Relaxed structures: MgHg4STe4

Films of MgHg4STe4 with (100) faces were cut to different thicknesses. Each has the bulk's composition, and bare surfaces. Indices refer to the conventional cell of the ordered crystal (I-4m2). The in-plane lattice was held at the bulk's, and all atoms relaxed.

MgHg4STe4 (I-4m2), relaxed in HSE06:
{"group": "I-4m2", "cell": {"a": 4.559, "c": 31.767}, "sites": [["Hg", "4e", 0, 0, 0.1036], ["Hg", "4e", 0, 0, 0.2918], ["Mg", "2b", 0, 0, 0.5], ["S", "2c", 0, 0.5, 0.25], ["Te", "4f", 0, 0.5, 0.0506], ["Te", "4f", 0, 0.5, 0.6561]]}

MgHg4STe4 (I-4m2), relaxed in r2SCAN+D3(BJ)-ATM:
{"group": "I-4m2", "cell": {"a": 4.555, "c": 31.477}, "sites": [["Hg", "4e", 0, 0, 0.1038], ["Hg", "4e", 0, 0, 0.2913], ["Mg", "2b", 0, 0, 0.5], ["S", "2c", 0, 0.5, 0.25], ["Te", "4f", 0, 0.5, 0.0504], ["Te", "4f", 0, 0.5, 0.6564]]}

The (100) surface of MgHg4STe4 (I-4m2), 4.5 Å film, relaxed in HSE06:
20
Lattice="4.5592 0 0 0 31.7654 0 0 0 15.2666" pbc="T T F"
Te 0 1.298 5.768
Te 0 26.975 6.15
Te 0 20.04 6.215
Te 0 14.385 6.284
Mg 2.28 0.312 6.936
Hg 2.28 25.648 7
S 0 7.588 7.114
Hg 2.28 13.159 7.303
Hg 2.28 19.024 7.462
Hg 0 22.458 7.552
Hg 2.28 6.575 7.714
Hg 0 3.141 7.804
Hg 0 29.042 7.964
S 2.28 23.47 8.152
Hg 0 9.765 8.267
Mg 0 16.195 8.331
Te 2.28 30.268 8.982
Te 2.28 4.157 9.052
Te 2.28 11.093 9.117
Te 2.28 17.181 9.498

The (100) surface of MgHg4STe4 (I-4m2), 4.5 Å film, relaxed in PBEsol:
20
Lattice="4.5332 0 0 0 31.4445 0 0 0 15.2666" pbc="T T F"
Te 0 1.247 5.728
Te 0 14.271 6.22
Te 0 19.782 6.232
Te 0 26.74 6.185
Mg 2.267 0.344 6.985
Hg 2.267 25.404 7.014
S 0 7.497 7.128
Hg 2.267 13.076 7.272
Hg 2.267 18.783 7.492
Hg 0 22.218 7.531
Hg 2.267 6.496 7.736
Hg 0 3.061 7.774
Hg 0 28.798 7.995
S 2.267 23.22 8.138
Hg 0 9.682 8.253
Mg 0 16.066 8.282
Te 2.267 4.059 9.035
Te 2.267 29.993 9.046
Te 2.267 11.017 9.081
Te 2.267 16.969 9.539

The (100) surface of MgHg4STe4 (I-4m2), 4.5 Å film, relaxed in r2SCAN:
20
Lattice="4.5737 0 0 0 31.6625 0 0 0 15.2666" pbc="T T F"
Te 0 1.278 5.757
Te 0 19.955 6.192
Te 0 26.894 6.159
Te 0 14.361 6.256
Mg 2.287 0.33 6.948
Hg 2.287 25.567 7.02
S 0 7.548 7.09
Hg 2.287 13.139 7.29
Hg 2.287 18.947 7.457
Hg 0 22.378 7.548
Hg 2.287 6.547 7.719
Hg 0 3.116 7.809
Hg 0 28.97 7.976
Hg 0 9.736 8.247
S 2.287 23.379 8.177
Mg 0 16.161 8.318
Te 2.287 30.192 9.011
Te 2.287 4.123 9.074
Te 2.287 11.063 9.108
Te 2.287 17.11 9.509

The (100) surface of MgHg4STe4 (I-4m2), 4.5 Å film, relaxed in r2SCAN+D3(BJ)-ATM:
20
Lattice="4.5548 0 0 0 31.4759 0 0 0 15.2666" pbc="T T F"
Te 0 1.273 5.747
Te 0 26.741 6.144
Te 0 14.288 6.247
Te 0 19.831 6.175
Mg 2.277 0.333 6.952
Hg 2.277 25.413 7.021
S 0 7.501 7.07
Hg 2.277 13.068 7.299
Hg 2.277 18.826 7.451
Hg 0 22.237 7.554
Hg 2.277 6.499 7.713
Hg 0 3.088 7.816
Hg 0 28.806 7.968
Hg 0 9.675 8.246
S 2.277 23.239 8.197
Mg 0 16.071 8.314
Te 2.277 30.026 9.019
Te 2.277 4.093 9.092
Te 2.277 11.003 9.122
Te 2.277 17.011 9.519

The (100) surface of MgHg4STe4 (I-4m2), 6.8 Å film, relaxed in HSE06:
30
Lattice="4.5592 0 0 0 31.7654 0 0 0 17.5332" pbc="T T F"
Te 0 1.517 6.23
Te 0 20.927 6.23
Te 0 14.386 6.314
Te 0 26.789 6.286
S 0 7.795 6.558
Mg 2.28 0.178 6.881
Hg 2.28 19.53 6.932
Hg 2.28 6.723 6.967
Hg 2.28 12.987 7.001
Hg 2.28 25.434 7.041
Hg 0 2.781 8.767
Te 2.28 4.558 8.767
Hg 0 9.086 8.767
Te 2.28 10.826 8.767
Mg 0 15.746 8.767
Te 2.28 17.425 8.767
Hg 0 22.138 8.767
S 2.28 23.596 8.767
Hg 0 28.158 8.767
Te 2.28 29.933 8.767
Hg 2.28 12.987 10.533
Hg 2.28 25.434 10.492
Hg 2.28 6.723 10.566
Hg 2.28 19.53 10.602
Mg 2.28 0.178 10.653
S 0 7.795 10.975
Te 0 14.386 11.219
Te 0 26.789 11.247
Te 0 1.517 11.303
Te 0 20.927 11.303

The (100) surface of MgHg4STe4 (I-4m2), 6.8 Å film, relaxed in PBEsol:
30
Lattice="4.5332 0 0 0 31.4445 0 0 0 17.5332" pbc="T T F"
Te 0 1.536 6.218
Te 0 20.737 6.233
Te 0 14.233 6.311
Te 0 26.519 6.293
S 0 7.724 6.551
Mg 2.267 0.195 6.91
Hg 2.267 6.665 7.007
Hg 2.267 19.358 6.97
Hg 2.267 12.863 7.051
Hg 2.267 25.179 7.08
Hg 0 2.723 8.767
Te 2.267 4.486 8.767
Hg 0 8.961 8.767
Te 2.267 10.684 8.767
Mg 0 15.566 8.767
Te 2.267 17.243 8.767
Hg 0 21.898 8.767
S 2.267 23.328 8.767
Hg 0 27.848 8.767
Te 2.267 29.606 8.767
Hg 2.267 6.665 10.526
Hg 2.267 12.863 10.483
Hg 2.267 25.179 10.453
Mg 2.267 0.195 10.623
Hg 2.267 19.358 10.564
S 0 7.724 10.982
Te 0 14.233 11.223
Te 0 26.519 11.24
Te 0 1.536 11.315
Te 0 20.737 11.301

The (100) surface of MgHg4STe4 (I-4m2), 6.8 Å film, relaxed in r2SCAN:
30
Lattice="4.5737 0 0 0 31.6625 0 0 0 17.5332" pbc="T T F"
Te 0 1.497 6.206
Te 0 20.898 6.204
Te 0 14.355 6.319
Te 0 26.7 6.267
S 0 7.766 6.534
Mg 2.287 0.171 6.877
Hg 2.287 19.512 6.942
Hg 2.287 6.701 6.983
Hg 2.287 12.963 7.035
Hg 2.287 25.354 7.053
Hg 0 2.721 8.767
Te 2.287 4.514 8.767
Hg 0 9.014 8.767
Te 2.287 10.766 8.767
Mg 0 15.72 8.767
Te 2.287 17.389 8.767
Hg 0 22.042 8.767
S 2.287 23.501 8.767
Hg 0 28.03 8.767
Te 2.287 29.827 8.767
Hg 2.287 12.963 10.498
Hg 2.287 25.354 10.48
Hg 2.287 6.701 10.55
Hg 2.287 19.512 10.591
Mg 2.287 0.171 10.657
S 0 7.766 10.999
Te 0 14.355 11.214
Te 0 1.497 11.327
Te 0 20.898 11.329
Te 0 26.7 11.266

The (100) surface of MgHg4STe4 (I-4m2), 6.8 Å film, relaxed in r2SCAN+D3(BJ)-ATM:
30
Lattice="4.5548 0 0 0 31.4759 0 0 0 17.5332" pbc="T T F"
Te 0 1.491 6.201
Te 0 20.796 6.197
Te 0 14.288 6.317
Te 0 26.544 6.261
S 0 7.723 6.529
Mg 2.277 0.161 6.877
Hg 2.277 19.406 6.941
Hg 2.277 6.654 6.984
Hg 2.277 12.891 7.04
Hg 2.277 25.194 7.052
Hg 0 2.685 8.767
Te 2.277 4.478 8.767
Hg 0 8.951 8.767
Te 2.277 10.702 8.767
Mg 0 15.634 8.767
Te 2.277 17.297 8.767
Hg 0 21.904 8.767
S 2.277 23.355 8.767
Hg 0 27.847 8.767
Te 2.277 29.643 8.767
Hg 2.277 6.654 10.549
Hg 2.277 12.891 10.493
Hg 2.277 25.194 10.481
Hg 2.277 19.406 10.593
Mg 2.277 0.161 10.656
S 0 7.723 11.004
Te 0 14.288 11.216
Te 0 1.491 11.332
Te 0 20.796 11.336
Te 0 26.544 11.272

The (100) surface of MgHg4STe4 (I-4m2), 9.1 Å film, relaxed in HSE06:
40
Lattice="4.5592 0 0 0 31.7654 0 0 0 19.7998" pbc="T T F"
Te 0 1.22 5.77
S 0 8.013 6.049
Te 0 14.663 6.316
Hg 2.28 6.98 6.505
Te 0 26.323 6.569
Mg 2.28 0.116 6.809
Te 0 20.926 6.772
Hg 2.28 13.275 7.036
Hg 2.28 19.563 7.589
Hg 2.28 25.189 7.688
Hg 0 3.06 7.85
Hg 0 9.419 8.147
Te 2.28 4.716 8.153
Hg 0 28.26 8.547
Te 2.28 11.005 8.623
Mg 0 15.881 8.806
Te 2.28 29.959 8.777
Hg 0 22.208 9.241
Te 2.28 17.431 9.342
S 2.28 23.564 9.565
S 0 7.681 10.235
Te 0 1.548 10.458
Hg 2.28 6.325 10.558
Mg 2.28 -0.002 10.994
Te 0 14.077 11.023
Te 0 26.888 11.177
Hg 2.28 12.377 11.253
Te 0 20.598 11.647
Hg 2.28 25.302 11.652
Hg 2.28 18.942 11.949
Hg 0 9.306 12.112
Hg 0 3.681 12.211
Hg 0 29.157 12.764
Te 2.28 5.043 13.028
Mg 0 15.999 12.991
Te 2.28 10.441 13.231
Hg 0 22.863 13.295
Te 2.28 30.546 13.483
S 2.28 23.896 13.751
Te 2.28 17.103 14.03

The (100) surface of MgHg4STe4 (I-4m2), 9.1 Å film, relaxed in PBEsol:
40
Lattice="4.5332 0 0 0 31.4445 0 0 0 19.7998" pbc="T T F"
Te 0 1.224 5.76
S 0 7.967 6.062
Te 0 14.505 6.306
Hg 2.267 6.95 6.551
Te 0 26.033 6.583
Te 0 20.719 6.794
Mg 2.267 0.174 6.882
Hg 2.267 13.146 7.086
Hg 2.267 19.381 7.644
Hg 2.267 24.929 7.724
Hg 0 3.02 7.861
Te 2.267 4.667 8.156
Hg 0 9.31 8.19
Hg 0 27.962 8.552
Te 2.267 10.887 8.66
Mg 0 15.701 8.797
Te 2.267 29.638 8.795
Hg 0 21.966 9.266
Te 2.267 17.246 9.381
S 2.267 23.3 9.586
S 0 7.577 10.214
Te 0 1.524 10.419
Hg 2.267 6.243 10.534
Te 0 13.916 11.004
Mg 2.267 31.423 11.003
Te 0 26.609 11.14
Hg 2.267 12.24 11.247
Te 0 20.389 11.644
Hg 2.267 25.033 11.61
Hg 2.267 18.743 11.939
Hg 0 9.206 12.076
Hg 0 3.658 12.155
Hg 0 28.868 12.714
Mg 0 15.896 12.917
Te 2.267 4.996 13.006
Te 2.267 10.31 13.217
Hg 0 22.672 13.249
Te 2.267 30.227 13.494
S 2.267 23.689 13.738
Te 2.267 16.947 14.04

The (100) surface of MgHg4STe4 (I-4m2), 9.1 Å film, relaxed in r2SCAN:
40
Lattice="4.5737 0 0 0 31.6625 0 0 0 19.7998" pbc="T T F"
Te 0 1.195 5.744
S 0 7.99 6.018
Te 0 14.621 6.312
Hg 2.287 6.976 6.53
Te 0 26.202 6.558
Te 0 20.884 6.742
Mg 2.287 0.121 6.805
Hg 2.287 13.246 7.07
Hg 2.287 19.534 7.6
Hg 2.287 25.095 7.722
Hg 0 3.038 7.83
Hg 0 9.4 8.116
Te 2.287 4.688 8.16
Hg 0 28.165 8.512
Te 2.287 10.96 8.643
Mg 0 15.84 8.8
Te 2.287 29.863 8.78
Hg 0 22.132 9.23
Te 2.287 17.379 9.338
S 2.287 23.466 9.602
S 0 7.635 10.198
Te 0 1.547 10.462
Hg 2.287 6.301 10.57
Mg 2.287 0.009 11
Te 0 14.032 11.02
Te 0 26.791 11.157
Hg 2.287 12.334 11.288
Te 0 20.519 11.64
Hg 2.287 25.231 11.684
Hg 2.287 18.869 11.97
Hg 0 9.264 12.078
Hg 0 3.703 12.2
Hg 0 29.077 12.73
Mg 0 15.953 12.995
Te 2.287 5.053 13.058
Te 2.287 10.37 13.242
Hg 0 22.807 13.27
Te 2.287 30.452 13.488
S 2.287 23.821 13.781
Te 2.287 17.026 14.056

The (100) surface of MgHg4STe4 (I-4m2), 9.1 Å film, relaxed in r2SCAN+D3(BJ)-ATM:
40
Lattice="4.5548 0 0 0 31.4759 0 0 0 19.7998" pbc="T T F"
Te 0 1.177 5.746
S 0 7.94 6.007
Te 0 14.547 6.303
Hg 2.277 6.927 6.537
Te 0 26.035 6.565
Te 0 20.789 6.739
Mg 2.277 0.117 6.824
Hg 2.277 13.173 7.081
Hg 2.277 19.437 7.606
Hg 2.277 24.938 7.744
Hg 0 3.004 7.839
Hg 0 9.347 8.1
Te 2.277 4.651 8.169
Hg 0 27.997 8.512
Te 2.277 10.895 8.651
Mg 0 15.752 8.788
Te 2.277 29.688 8.803
Hg 0 22.002 9.239
Te 2.277 17.283 9.336
S 2.277 23.323 9.628
S 0 7.585 10.172
Te 0 1.545 10.464
Hg 2.277 6.264 10.561
Mg 2.277 0.015 11.012
Te 0 13.95 10.997
Te 0 26.633 11.149
Hg 2.277 12.259 11.288
Te 0 20.389 11.631
Hg 2.277 25.085 11.7
Hg 2.277 18.742 11.961
Hg 0 9.2 12.056
Hg 0 3.699 12.194
Hg 0 28.911 12.719
Mg 0 15.855 12.976
Te 2.277 5.051 13.06
Te 2.277 10.297 13.235
Hg 0 22.665 13.263
Te 2.277 30.285 13.496
S 2.277 23.678 13.792
Te 2.277 16.915 14.054
